Relaxed structures: Ca2ZnGa3Al4

One point defect at a time was put into Ca2ZnGa3Al4: Ga vacancy (4-fold site); Al-on-Ga antisite (4-fold site); Ga interstitial. The perfect cell has 30 atoms. Its lattice was held, and the atoms relaxed.

Ca2ZnGa3Al4 (P-4m2), relaxed in r2SCAN+D4:
{"group": "P-4m2", "cell": {"a": 4.229, "c": 10.898}, "sites": [["Al", "1c", 0.5, 0.5, 0.5], ["Al", "1d", 0, 0, 0.5], ["Al", "2g", 0, 0.5, 0.1328], ["Ca", "2g", 0, 0.5, 0.7563], ["Ga", "1b", 0.5, 0.5, 0], ["Ga", "2g", 0, 0.5, 0.3604], ["Zn", "1a", 0, 0, 0]]}

A neutral Ga vacancy (4-fold site) in Ca2ZnGa3Al4 (P-4m2), 30-atom cell, relaxed in r2SCAN:
{"group": "C222", "cell": {"a": 6.006, "b": 18.019, "c": 10.938}, "sites": [["Al", "2c", 0, 0.5, 0.5], ["Al", "2d", 0, 0, 0.5], ["Al", "4h", 0, 0.1642, 0.5], ["Al", "4h", 0, 0.3365, 0.5], ["Al", "4k", 0.25, 0.25, 0.131], ["Al", "8l", 0.1867, 0.4371, 0.8915], ["Ca", "4k", 0.25, 0.25, 0.7592], ["Ca", "8l", 0.2288, 0.0864, 0.2479], ["Ga", "4g", 0, 0.159, 0], ["Ga", "4k", 0.25, 0.25, 0.3625], ["Ga", "8l", 0.243, 0.4182, 0.65], ["Zn", "2a", 0, 0, 0], ["Zn", "4g", 0, 0.3307, 0]]}

A neutral Ga vacancy (4-fold site) in Ca2ZnGa3Al4 (P-4m2), 30-atom cell, relaxed in PBEsol:
{"group": "C222", "cell": {"a": 5.967, "b": 17.9, "c": 10.923}, "sites": [["Al", "2c", 0, 0.5, 0.5], ["Al", "2d", 0, 0, 0.5], ["Al", "4h", 0, 0.1637, 0.5], ["Al", "4h", 0, 0.3368, 0.5], ["Al", "4k", 0.25, 0.25, 0.1312], ["Al", "8l", 0.18, 0.4389, 0.893], ["Ca", "4k", 0.25, 0.25, 0.7588], ["Ca", "8l", 0.2287, 0.0867, 0.2493], ["Ga", "4g", 0, 0.1577, 0], ["Ga", "4k", 0.25, 0.25, 0.3621], ["Ga", "8l", 0.2426, 0.4182, 0.6528], ["Zn", "2a", 0, 0, 0], ["Zn", "4g", 0, 0.3301, 0]]}

A neutral Ga vacancy (4-fold site) in Ca2ZnGa3Al4 (P-4m2), 30-atom cell, relaxed in r2SCAN+D4:
{"group": "C222", "cell": {"a": 5.981, "b": 17.943, "c": 10.898}, "sites": [["Al", "2c", 0, 0.5, 0.5], ["Al", "2d", 0, 0, 0.5], ["Al", "4h", 0, 0.164, 0.5], ["Al", "4h", 0, 0.3366, 0.5], ["Al", "4k", 0.25, 0.25, 0.1313], ["Al", "8l", 0.1851, 0.4375, 0.892], ["Ca", "4k", 0.25, 0.25, 0.759], ["Ca", "8l", 0.2287, 0.0864, 0.248], ["Ga", "4g", 0, 0.1589, 0], ["Ga", "4k", 0.25, 0.25, 0.3625], ["Ga", "8l", 0.2428, 0.4183, 0.6504], ["Zn", "2a", 0, 0, 0], ["Zn", "4g", 0, 0.3304, 0]]}

A neutral Al-on-Ga antisite (4-fold site) in Ca2ZnGa3Al4 (P-4m2), 30-atom cell, relaxed in r2SCAN:
{"group": "C222", "cell": {"a": 6.006, "b": 18.019, "c": 10.938}, "sites": [["Al", "2b", 0, 0.5, 0], ["Al", "2c", 0, 0.5, 0.5], ["Al", "2d", 0, 0, 0.5], ["Al", "4h", 0, 0.1673, 0.5], ["Al", "4h", 0, 0.3327, 0.5], ["Al", "4k", 0.25, 0.25, 0.1306], ["Al", "8l", 0.2467, 0.0834, 0.8644], ["Ca", "4k", 0.25, 0.25, 0.7567], ["Ca", "8l", 0.248, 0.4164, 0.2458], ["Ga", "4g", 0, 0.166, 0], ["Ga", "4k", 0.25, 0.25, 0.3592], ["Ga", "8l", 0.2493, 0.0837, 0.6378], ["Zn", "2a", 0, 0, 0], ["Zn", "4g", 0, 0.3366, 0]]}

A neutral Al-on-Ga antisite (4-fold site) in Ca2ZnGa3Al4 (P-4m2), 30-atom cell, relaxed in PBEsol:
{"group": "C222", "cell": {"a": 5.967, "b": 17.9, "c": 10.923}, "sites": [["Al", "2b", 0, 0.5, 0], ["Al", "2c", 0, 0.5, 0.5], ["Al", "2d", 0, 0, 0.5], ["Al", "4h", 0, 0.1674, 0.5], ["Al", "4h", 0, 0.3326, 0.5], ["Al", "4k", 0.25, 0.25, 0.1309], ["Al", "8l", 0.2464, 0.0834, 0.864], ["Ca", "4k", 0.25, 0.25, 0.7559], ["Ca", "8l", 0.2479, 0.4164, 0.2464], ["Ga", "4g", 0, 0.1659, 0], ["Ga", "4k", 0.25, 0.25, 0.3584], ["Ga", "8l", 0.2493, 0.0838, 0.6383], ["Zn", "2a", 0, 0, 0], ["Zn", "4g", 0, 0.3365, 0]]}

A neutral Al-on-Ga antisite (4-fold site) in Ca2ZnGa3Al4 (P-4m2), 30-atom cell, relaxed in r2SCAN+D4:
{"group": "C222", "cell": {"a": 5.981, "b": 17.943, "c": 10.898}, "sites": [["Al", "2b", 0, 0.5, 0], ["Al", "2c", 0, 0.5, 0.5], ["Al", "2d", 0, 0, 0.5], ["Al", "4h", 0, 0.1673, 0.5], ["Al", "4h", 0, 0.3327, 0.5], ["Al", "4k", 0.25, 0.25, 0.1309], ["Al", "8l", 0.2466, 0.0834, 0.8643], ["Ca", "4k", 0.25, 0.25, 0.7565], ["Ca", "8l", 0.248, 0.4164, 0.2458], ["Ga", "4g", 0, 0.166, 0], ["Ga", "4k", 0.25, 0.25, 0.3592], ["Ga", "8l", 0.2493, 0.0837, 0.638], ["Zn", "2a", 0, 0, 0], ["Zn", "4g", 0, 0.3365, 0]]}

A neutral Ga interstitial in Ca2ZnGa3Al4 (P-4m2), 30-atom cell, relaxed in r2SCAN:
31
Lattice="4.2471 4.2471 0 -8.4941 4.2471 0 0 0 10.9384" pbc="T T T"
Ga -6.346 6.329 0.006
Zn -4.188 4.453 0.111
Ga -0.191 0.181 0.163
Ga -2.165 6 0.336
Al 1.886 4.159 1.474
Al -2.154 3.929 1.587
Al -6.382 4.186 1.606
Ca -4.303 6.356 2.75
Ca -0.052 2.021 2.788
Ca -0.12 6.276 2.771
Ga 2.015 4.293 3.947
Ga -2.141 4.172 4.012
Ga -6.418 4.269 4.065
Al 4.097 4.296 5.444
Al -2.166 6.31 5.442
Al -2.207 2.107 5.544
Al 2.038 2.255 5.45
Al -4.217 4.246 5.458
Al -0.057 4.26 5.535
Ga -0.091 2.154 7.029
Ga -4.283 6.434 6.959
Ga -0.088 6.389 7.02
Ca -6.408 4.389 7.551
Ca -2.182 4.275 8.267
Ca 2.021 4.331 8.299
Al -4.459 2.338 9.516
Al -0.031 2.261 9.549
Al -4.15 6.576 9.501
Zn -6.418 3.856 10.115
Ga -2.274 2.029 10.882
Zn -0.146 4.404 10.901

A neutral Ga interstitial in Ca2ZnGa3Al4 (P-4m2), 30-atom cell, relaxed in PBEsol:
31
Lattice="4.219 4.219 0 -8.4379 4.219 0 0 0 10.9232" pbc="T T T"
Zn -4.169 4.436 0.129
Ga -6.21 6.394 0.087
Ga 3.953 4.318 0.292
Ga -2.135 6.042 0.324
Al 1.748 4.215 1.516
Al -2.131 3.909 1.552
Al -6.345 4.181 1.613
Ca -0.069 2.005 2.814
Ca -4.277 6.326 2.786
Ca -0.144 6.285 2.801
Ga -2.106 4.133 3.975
Ga 1.978 4.291 3.956
Ga -6.37 4.25 4.065
Al 2.015 2.242 5.437
Al -4.163 4.186 5.434
Al 4.063 4.252 5.422
Al -2.143 6.242 5.414
Al -0.067 4.201 5.548
Al -2.184 2.098 5.555
Ga -4.255 6.355 6.927
Ga -0.076 2.09 7.04
Ga -0.088 6.316 7.021
Ca -6.344 4.29 7.462
Ca -2.141 4.196 8.257
Ca 2.011 4.272 8.266
Al 0.089 2.1 9.546
Al -4.464 2.363 9.5
Al -4.074 6.524 9.45
Zn -6.467 4.03 10.063
Ga -2.219 2.02 10.8
Zn -0.173 4.336 10.798

A neutral Ga interstitial in Ca2ZnGa3Al4 (P-4m2), 30-atom cell, relaxed in r2SCAN+D4:
31
Lattice="4.2293 4.2293 0 -8.4585 4.2293 0 0 0 10.898" pbc="T T T"
Ga -6.307 6.315 0.013
Zn -4.171 4.436 0.114
Ga -0.203 0.169 0.175
Ga -2.153 5.984 0.334
Al 1.863 4.149 1.475
Al -2.144 3.913 1.578
Al -6.356 4.172 1.602
Ca -4.286 6.334 2.741
Ca -0.055 2.014 2.778
Ca -0.122 6.257 2.762
Ga 2.005 4.28 3.933
Ga -2.13 4.158 3.993
Ga -6.389 4.256 4.049
Al 2.029 2.247 5.43
Al -4.197 4.224 5.436
Al 4.081 4.275 5.423
Al -2.157 6.285 5.419
Al -2.197 2.101 5.526
Al -0.057 4.238 5.517
Ga -4.264 6.401 6.933
Ga -0.09 2.137 7.007
Ga -0.088 6.357 6.997
Ca -6.377 4.364 7.515
Ca -2.171 4.249 8.238
Ca 2.013 4.308 8.267
Al -0.018 2.236 9.515
Al -4.444 2.332 9.482
Al -4.126 6.544 9.461
Zn -6.402 3.857 10.073
Ga -2.26 2.02 10.834
Zn -0.15 4.381 10.852
